Relaxed structures: Se

In strained Se, one Se atom in 27 was replaced by Sb or I. All runs used one cell of 27 atoms, in which the atoms and the lattice normal to the strained plane relaxed.

Se (P3121), under -1% of biaxial strain in the (0001) plane, relaxed in PBEsol (GPAW):
{"group": "P3_121", "cell": {"a": 4.017, "c": 5.172}, "sites": [["Se", "3b", 0, 0.7547, "1/6"]]}

Sb substituting for Se in Se (P3121), under -1% of biaxial strain in the (0001) plane, 1 in 27, relaxed in PBEsol (GPAW):
27
Lattice="-6.0249 -3.5424 5.2581 0 -6.8935 -5.1329 6.0249 -3.5424 5.2581" pbc="T T T"
Sb -1.238 -6.915 -3.394
Se 0.509 -7.821 -1.59
Se 2.464 -9.594 0.098
Se -3.49 -6.059 0.104
Se 0.427 -6.098 0.093
Se -1.496 -9.565 0.164
Se -1.493 -2.433 0.282
Se 3.095 -7.01 1.74
Se -4.974 -6.98 1.812
Se 1.051 -3.498 1.791
Se -2.972 -10.457 1.864
Se 1.012 -10.457 1.864
Se -0.977 -6.98 1.854
Se -2.93 -3.469 1.863
Se 4.532 -8.046 3.321
Se 2.535 -4.42 3.499
Se -1.496 -11.349 3.564
Se 2.464 -11.32 3.63
Se -3.555 -7.865 3.56
Se 0.516 -7.857 3.568
Se -1.477 -4.382 3.572
Se 0.509 -13.093 5.318
Se -1.477 -9.639 5.288
Se -3.555 -6.156 5.301
Se 0.516 -6.164 5.293
Se -0.977 -7.041 7.007
Se 0.427 -7.923 8.768

I substituting for Se in Se (P3121), under -1% of biaxial strain in the (0001) plane, 1 in 27, relaxed in PBEsol (GPAW):
27
Lattice="-6.0249 -3.5037 5.3294 0 -6.9318 -5.2804 6.0249 -3.5037 5.3294" pbc="T T T"
I -0.844 -6.94 -3.509
Se 0.771 -8.057 -1.404
Se 2.39 -9.605 -0.008
Se -1.523 -9.617 0.074
Se 0.554 -6.251 0.137
Se -3.587 -6.074 0.15
Se 1.003 -3.477 1.735
Se -3.003 -10.444 1.82
Se 0.96 -10.444 1.82
Se 3.013 -6.972 1.816
Se -3.012 -3.48 1.775
Se -5.022 -6.975 1.856
Se -0.975 -7.009 1.865
Se 2.438 -4.378 3.441
Se -1.523 -11.271 3.567
Se 2.39 -11.282 3.648
Se -3.549 -7.831 3.601
Se 0.468 -7.844 3.615
Se 4.428 -7.826 3.614
Se -1.549 -4.324 3.552
Se 0.771 -12.831 5.044
Se -3.549 -6.125 5.32
Se 0.468 -6.112 5.306
Se 4.428 -6.13 5.307
Se -1.549 -9.632 5.369
Se -0.975 -6.947 7.056
Se 0.554 -7.705 8.783
